Relaxed structures from a DFT study of Mn on Ga's site in GaN (P63mc); neutral

They can include metastable forms, forms that only their symmetry keeps from distorting, and reference structures, such as a clean host or a free molecule. Many lattices were held, and may come from another functional.

A supercell with the defect (35 Ga, 1 Mn and 36 N atoms, net moment 4 μB), relaxed in r2SCAN:
72
Lattice="9.567 0 0 4.7835 8.2853 0 0 0 10.3854" pbc="T T T"
Ga 3.182 1.831 0.012
Mn 9.573 1.841 0.001
Ga 4.766 4.592 0
Ga 7.951 4.615 0.009
Ga 11.146 4.603 0.009
Ga 6.375 7.337 0.012
Ga 9.566 7.364 -0.001
N 6.398 1.844 1.946
N 12.77 7.377 1.946
N 3.208 1.842 1.964
N 9.628 1.872 1.97
N 4.785 4.602 1.956
N 7.976 4.609 1.964
N 11.173 4.617 1.962
N 6.386 7.362 1.966
N 9.574 7.368 1.956
Ga 1.622 0.918 2.609
Ga 4.803 0.923 2.594
Ga 8.001 0.934 2.578
Ga 3.193 3.684 2.602
Ga 6.383 3.685 2.594
Ga 9.581 3.704 2.605
Ga 4.789 6.444 2.595
Ga 7.981 6.447 2.604
Ga 11.173 6.457 2.594
N 7.985 0.927 4.54
N 6.378 3.685 4.549
N 4.787 6.442 4.55
N 1.604 0.917 4.563
N 4.788 0.922 4.551
N 3.187 3.68 4.559
N 9.569 3.691 4.561
N 7.977 6.446 4.558
N 11.165 6.447 4.55
Ga 3.194 1.839 5.202
Ga 6.382 1.844 5.182
Ga 9.577 1.847 5.191
Ga 4.782 4.601 5.193
Ga 7.971 4.605 5.195
Ga 11.163 4.607 5.2
Ga 6.38 7.361 5.196
Ga 9.571 7.366 5.195
Ga 12.761 7.366 5.182
N 6.367 1.843 7.134
N 9.563 1.84 7.15
N 4.772 4.596 7.149
N 7.962 4.602 7.148
N 12.753 7.355 7.134
N 3.178 1.833 7.161
N 11.15 4.598 7.159
N 6.372 7.357 7.151
N 9.564 7.363 7.151
Ga 1.581 0.908 7.799
Ga 4.78 0.919 7.79
Ga 7.958 0.913 7.761
Ga 3.178 3.676 7.795
Ga 6.37 3.681 7.787
Ga 9.549 3.681 7.8
Ga 4.777 6.437 7.787
Ga 7.969 6.442 7.793
Ga 11.158 6.442 7.79
N 4.781 0.921 9.747
N 7.956 0.908 9.692
N 6.365 3.684 9.743
N 4.778 6.43 9.744
N 7.971 6.446 9.747
N 11.161 6.443 9.746
N 1.598 0.871 9.767
N 3.168 3.671 9.751
N 9.529 3.718 9.761
Ga 6.385 1.843 10.371
Ga 12.76 7.369 10.371

A supercell with the defect (95 Ga, 1 Mn and 96 N atoms, net moment 4 μB), relaxed in r2SCAN:
192
Lattice="12.756 0 0 6.378 11.047 0 0 0 15.5782" pbc="T T T"
Ga 3.179 1.829 0.013
Ga 6.378 1.841 0.001
Ga 4.77 4.595 0.002
Ga 7.961 4.601 0
Ga 11.137 4.626 0.01
Ga 14.334 4.602 0.012
Ga 6.371 7.356 0
Ga 9.563 7.362 0.003
Ga 12.753 7.367 0.002
Ga 15.944 7.365 0.001
Ga 7.979 10.093 0.011
Ga 11.162 10.123 0.002
N 9.584 1.845 1.944
N 17.552 10.139 1.944
N 3.203 1.841 1.965
N 6.388 1.841 1.956
N 12.811 1.872 1.977
N 4.783 4.602 1.958
N 7.973 4.603 1.957
N 11.162 4.611 1.965
N 14.358 4.615 1.964
N 6.378 7.364 1.957
N 9.567 7.364 1.96
N 12.758 7.369 1.958
N 15.95 7.373 1.956
N 7.98 10.122 1.965
N 11.166 10.126 1.959
N 14.357 10.13 1.954
Ga 1.615 0.918 2.609
Ga 4.795 0.92 2.6
Ga 7.987 0.925 2.591
Ga 11.189 0.935 2.579
Ga 3.19 3.683 2.601
Ga 6.379 3.683 2.597
Ga 9.57 3.685 2.596
Ga 12.765 3.7 2.608
Ga 4.784 6.444 2.597
Ga 7.973 6.444 2.598
Ga 11.163 6.45 2.602
Ga 14.356 6.454 2.599
Ga 6.382 9.207 2.596
Ga 9.573 9.204 2.603
Ga 12.762 9.209 2.597
Ga 15.956 9.216 2.591
N 7.982 0.925 4.548
N 11.175 0.928 4.541
N 15.953 9.212 4.548
N 1.607 0.919 4.565
N 4.792 0.922 4.556
N 3.192 3.684 4.557
N 6.38 3.684 4.553
N 9.571 3.686 4.552
N 12.761 3.694 4.564
N 4.786 6.445 4.553
N 7.976 6.446 4.554
N 11.166 6.45 4.558
N 14.356 6.451 4.555
N 6.383 9.207 4.553
N 9.574 9.207 4.558
N 12.762 9.21 4.553
Ga 3.198 1.843 5.199
Ga 6.386 1.843 5.192
Ga 9.577 1.844 5.188
Ga 12.767 1.848 5.19
Ga 4.786 4.604 5.195
Ga 7.975 4.604 5.192
Ga 11.164 4.608 5.196
Ga 14.357 4.61 5.199
Ga 6.38 7.366 5.192
Ga 9.57 7.366 5.196
Ga 12.761 7.369 5.196
Ga 15.95 7.37 5.192
Ga 7.978 10.126 5.197
Ga 11.168 10.128 5.196
Ga 14.357 10.131 5.189
Ga 17.547 10.133 5.188
N 6.379 1.841 7.149
N 9.569 1.841 7.145
N 12.758 1.842 7.148
N 7.971 4.602 7.148
N 6.377 7.363 7.148
N 15.945 7.365 7.149
N 14.351 10.127 7.146
N 17.54 10.128 7.145
N 3.191 1.841 7.155
N 4.782 4.602 7.152
N 11.161 4.604 7.151
N 14.352 4.604 7.154
N 9.566 7.364 7.151
N 12.757 7.365 7.152
N 7.973 10.125 7.152
N 11.162 10.126 7.152
Ga 1.595 0.92 7.789
Ga 4.785 0.92 7.793
Ga 7.973 0.92 7.785
Ga 11.164 0.922 7.787
Ga 3.188 3.682 7.795
Ga 6.377 3.682 7.79
Ga 9.566 3.683 7.786
Ga 12.756 3.683 7.789
Ga 4.782 6.443 7.79
Ga 7.971 6.443 7.789
Ga 11.161 6.445 7.791
Ga 14.351 6.445 7.792
Ga 6.378 9.204 7.786
Ga 9.568 9.205 7.791
Ga 12.757 9.206 7.79
Ga 15.945 9.207 7.785
N 1.593 0.918 9.746
N 4.78 0.92 9.75
N 7.969 0.919 9.741
N 11.16 0.92 9.744
N 6.374 3.681 9.746
N 9.563 3.684 9.741
N 12.753 3.682 9.745
N 4.78 6.441 9.746
N 7.97 6.443 9.745
N 11.16 6.445 9.746
N 14.348 6.442 9.749
N 6.377 9.202 9.741
N 9.567 9.205 9.747
N 12.755 9.205 9.746
N 15.942 9.203 9.741
N 3.184 3.679 9.753
Ga 3.184 1.837 10.392
Ga 6.375 1.84 10.386
Ga 9.562 1.843 10.375
Ga 12.756 1.842 10.384
Ga 4.779 4.6 10.388
Ga 7.968 4.602 10.384
Ga 11.157 4.603 10.383
Ga 14.345 4.601 10.392
Ga 6.375 7.362 10.384
Ga 9.564 7.363 10.386
Ga 12.754 7.364 10.388
Ga 15.942 7.363 10.386
Ga 7.97 10.123 10.383
Ga 11.16 10.125 10.387
Ga 14.35 10.126 10.383
Ga 17.538 10.121 10.375
N 6.369 1.837 12.343
N 9.554 1.844 12.328
N 12.751 1.838 12.341
N 4.771 4.595 12.345
N 7.962 4.6 12.34
N 11.15 4.603 12.338
N 6.37 7.356 12.34
N 9.56 7.361 12.341
N 12.75 7.362 12.344
N 15.937 7.359 12.342
N 7.967 10.116 12.338
N 11.157 10.122 12.344
N 14.347 10.125 12.34
N 17.536 10.114 12.328
N 3.176 1.832 12.352
N 14.336 4.596 12.351
Ga 11.146 0.912 12.947
Ga 1.581 0.904 12.99
Ga 4.776 0.916 12.985
Ga 7.968 0.919 12.978
Ga 3.175 3.674 12.989
Ga 6.369 3.679 12.982
Ga 9.558 3.683 12.977
Ga 12.735 3.68 12.991
Ga 4.776 6.438 12.982
Ga 7.966 6.44 12.982
Ga 11.155 6.443 12.983
Ga 14.343 6.44 12.985
Ga 6.374 9.197 12.978
Ga 9.563 9.2 12.983
Ga 12.753 9.204 12.982
Ga 15.942 9.202 12.978
N 4.78 0.918 14.942
N 7.975 0.924 14.935
N 11.155 0.916 14.881
N 3.169 3.671 14.946
N 6.367 3.68 14.938
N 9.557 3.69 14.934
N 4.776 6.436 14.938
N 7.967 6.441 14.939
N 14.347 6.444 14.942
N 11.154 6.458 14.939
N 6.379 9.193 14.935
N 9.575 9.193 14.939
N 12.76 9.209 14.939
N 15.949 9.206 14.935
N 1.6 0.864 14.953
N 12.71 3.718 14.952
Ga 9.577 1.849 15.563
Mn 12.761 1.843 15.568
Ga 14.356 10.129 15.576
Ga 17.551 10.131 15.563

A supercell with the defect (35 Ga, 1 Mn and 36 N atoms, net moment 4 μB), relaxed in HSE06 with r2SCAN's correction to the forces for the k-mesh:
72
Lattice="9.5511 0 0 4.7755 8.2715 0 0 0 10.3603" pbc="T T T"
Ga 3.18 1.827 0.01
Ga 4.758 4.586 0
Ga 7.935 4.61 0.01
Ga 11.131 4.599 0.01
Ga 6.367 7.325 0.01
N 6.383 1.839 1.942
N 12.745 7.364 1.942
N 3.199 1.837 1.96
N 9.609 1.87 1.967
N 4.773 4.593 1.953
N 7.957 4.6 1.962
N 11.151 4.608 1.96
N 6.371 7.347 1.962
N 9.554 7.353 1.953
Ga 1.616 0.915 2.6
Ga 4.791 0.919 2.587
Ga 7.983 0.932 2.572
Ga 3.183 3.675 2.595
Ga 6.367 3.677 2.588
Ga 9.56 3.698 2.6
Ga 4.777 6.432 2.588
Ga 7.964 6.435 2.598
Ga 11.151 6.445 2.587
N 4.782 0.922 4.541
N 7.973 0.928 4.53
N 3.183 3.677 4.549
N 6.369 3.681 4.54
N 4.78 6.433 4.54
N 7.965 6.438 4.548
N 11.148 6.439 4.541
N 1.602 0.918 4.551
N 9.554 3.687 4.551
Ga 3.189 1.838 5.187
Ga 6.373 1.843 5.169
Ga 9.563 1.846 5.178
Ga 4.775 4.596 5.181
Ga 7.959 4.599 5.182
Ga 11.145 4.602 5.187
Ga 6.37 7.351 5.182
Ga 9.556 7.356 5.182
Ga 12.741 7.356 5.169
N 3.17 1.827 7.143
N 6.353 1.837 7.118
N 9.545 1.834 7.135
N 4.76 4.586 7.133
N 7.945 4.591 7.133
N 11.127 4.588 7.143
N 6.358 7.341 7.133
N 9.544 7.347 7.135
N 12.728 7.339 7.118
Ga 7.941 0.908 7.741
Ga 1.578 0.902 7.779
Ga 4.769 0.914 7.771
Ga 3.169 3.667 7.775
Ga 6.355 3.672 7.768
Ga 9.53 3.672 7.779
Ga 4.766 6.424 7.768
Ga 7.952 6.429 7.773
Ga 11.136 6.429 7.771
N 1.605 0.866 9.742
N 4.775 0.92 9.723
N 7.941 0.909 9.667
N 3.164 3.666 9.729
N 6.354 3.68 9.721
N 9.511 3.715 9.742
N 4.772 6.421 9.721
N 7.96 6.434 9.724
N 11.143 6.433 9.723
Ga 6.375 1.84 10.344
Ga 12.739 7.359 10.344
Mn 9.562 1.845 10.356
Ga 9.551 7.353 10.359

A supercell with the defect (35 Ga, 1 Mn and 36 N atoms, net moment 4 μB), relaxed in PBEsol with r2SCAN's correction to the forces for the k-mesh:
72
Lattice="9.5416 0 0 4.7708 8.2633 0 0 0 10.3637" pbc="T T T"
Ga 3.171 1.829 0.013
Mn 9.546 1.837 0.006
Ga 4.754 4.582 0.001
Ga 7.931 4.603 0.01
Ga 11.117 4.589 0.011
Ga 6.359 7.321 0.013
Ga 9.542 7.347 0
N 6.378 1.837 1.94
N 9.604 1.867 1.95
N 12.733 7.355 1.941
N 3.197 1.835 1.959
N 4.768 4.587 1.953
N 7.951 4.594 1.959
N 11.141 4.603 1.958
N 6.365 7.339 1.961
N 9.545 7.346 1.952
Ga 1.616 0.912 2.601
Ga 4.787 0.918 2.589
Ga 7.978 0.931 2.567
Ga 3.18 3.671 2.598
Ga 6.362 3.673 2.589
Ga 9.552 3.693 2.598
Ga 4.773 6.425 2.59
Ga 7.956 6.428 2.6
Ga 11.141 6.438 2.589
N 4.778 0.922 4.541
N 7.967 0.928 4.525
N 6.363 3.678 4.539
N 9.546 3.683 4.549
N 4.777 6.427 4.54
N 7.958 6.431 4.549
N 11.138 6.432 4.541
N 1.601 0.917 4.551
N 3.18 3.673 4.551
Ga 3.186 1.836 5.192
Ga 6.368 1.842 5.17
Ga 9.554 1.844 5.179
Ga 4.771 4.592 5.184
Ga 7.952 4.595 5.185
Ga 11.134 4.597 5.191
Ga 6.364 7.345 5.187
Ga 9.548 7.35 5.185
Ga 12.729 7.349 5.17
N 3.163 1.824 7.148
N 6.346 1.835 7.118
N 9.532 1.831 7.131
N 4.755 4.581 7.134
N 7.937 4.586 7.135
N 11.114 4.582 7.146
N 6.35 7.335 7.137
N 9.534 7.34 7.136
N 12.714 7.332 7.118
Ga 7.933 0.908 7.744
Ga 1.569 0.904 7.787
Ga 4.763 0.913 7.775
Ga 3.165 3.664 7.78
Ga 6.348 3.668 7.771
Ga 9.519 3.664 7.788
Ga 4.76 6.417 7.771
Ga 7.944 6.422 7.778
Ga 11.124 6.422 7.775
N 4.769 0.922 9.727
N 7.947 0.915 9.672
N 3.162 3.663 9.73
N 6.349 3.678 9.722
N 9.504 3.694 9.748
N 4.768 6.415 9.723
N 7.952 6.431 9.726
N 11.133 6.427 9.726
N 1.583 0.878 9.754
Ga 6.373 1.841 10.348
Ga 12.731 7.354 10.349
